Crystal record: Cu3GeO4 (Cm)

Cu3GeO4 was modelled from Sn3GeO4 (Cm; itself made from SnO by substitution) by replacing Sn by Cu.

How was it computed?
The geometry is from rev-vdW-DF2 (VASP, 520 eV cutoff) under symmetry constraints.

Computing times, on virtual CPUs of a shared server
Method | k-points | One run
rev-vdW-DF2 (VASP) | 12×12×4 | 2.3 min on 6 CPUs
One run is the wall time to compute the 8-atom cell from scratch, at fixed geometry with those k-points, plus any analysis of its bands, orbitals and charges, which differs between methods.

An atom moved by 1.1 Å as the cell relaxed, so its bonds may not be those that it was built with. The cell's proportions changed by 59% as it relaxed. A machine-learned potential finds that this structure, once disturbed, distorts and gains at least 65 meV per atom. The density of states is a broadened average over interpolated bands, and can be 20% or more from the value at the Fermi level itself.

Where are the atoms?
data_Cu3GeO4
_symmetry_space_group_name_H-M 'Cm'
_symmetry_Int_Tables_number 8
_cell_length_a 5.399
_cell_length_b 3.911
_cell_length_c 8.902
_cell_angle_alpha 90
_cell_angle_beta 107.47
_cell_angle_gamma 90
loop_
_atom_site_label
_atom_site_fract_x
_atom_site_fract_y
_atom_site_fract_z
O1 0.6039 0 0.9801
O2 0.23 0 0.536
O3 0.2252 0 0.2051
O4 0.9147 0 0.7294
Ge1 0.8515 0 0.5025
Cu1 0.1001 0 0.9801
Cu2 0.6685 0 0.2217
Cu3 0.4062 0 0.762

What does the calculation predict?
Formation energy (eV/atom): rev-vdW-DF2 gives −0.712
Volume per atom (Å³): rev-vdW-DF2 gives 11.21
Density of states at E_F (states/eV per atom): rev-vdW-DF2 gives 0.53

It has no band gap in rev-vdW-DF2, and the states at the Fermi level are mainly Cu d and O p.